Relaxed structures: In2Ga2As3Sb

In In2Ga2As3Sb, every As atom was replaced by N or P. Each began in the structure of In2Ga2As3Sb, and the atoms and the lattice relaxed within its symmetry.

In2Ga2N3Sb (Pm), relaxed in PBE (VASP):
{"group": "Pm", "cell": {"a": 5.477, "b": 3.312, "c": 8.031, "beta": 108.61}, "sites": [["Ga", "1a", 0.8685, 0, 0.7136], ["Ga", "1b", 0.4349, 0.5, 0.8457], ["In", "1a", 0.6548, 0, 0.2715], ["In", "1b", 0.0563, 0.5, 0.0902], ["N", "1a", 0.5222, 0, 0.7374], ["N", "1b", 0.0526, 0.5, 0.7958], ["N", "1b", 0.6431, 0.5, 0.0923], ["Sb", "1a", 0.2716, 0, 0.4534]]}

In2Ga2P3Sb (Pm), relaxed in PBE (VASP):
{"group": "Pm", "cell": {"a": 6.799, "b": 4.131, "c": 7.314, "beta": 90.37}, "sites": [["Ga", "1a", 0.9885, 0, 0.6932], ["Ga", "1b", 0.4952, 0.5, 0.83], ["In", "1a", 0.5306, 0, 0.3381], ["In", "1b", 0.9911, 0.5, 0.1365], ["P", "1a", 0.6297, 0, 0.6881], ["P", "1b", 0.1329, 0.5, 0.8163], ["P", "1b", 0.616, 0.5, 0.142], ["Sb", "1a", 0.12, 0, 0.3559]]}

In2Ga2P3Sb (Pm), held on the lattice of In2Ga2As3Sb, relaxed in PBE (VASP):
{"group": "Pm", "cell": {"a": 7.023, "b": 4.276, "c": 7.501, "beta": 90.14}, "sites": [["Ga", "1a", 0.9902, 0, 0.6909], ["Ga", "1b", 0.497, 0.5, 0.8325], ["In", "1a", 0.5269, 0, 0.3365], ["In", "1b", 0.9901, 0.5, 0.1381], ["P", "1a", 0.6308, 0, 0.6871], ["P", "1b", 0.1317, 0.5, 0.8183], ["P", "1b", 0.6182, 0.5, 0.1445], ["Sb", "1a", 0.1191, 0, 0.3521]]}
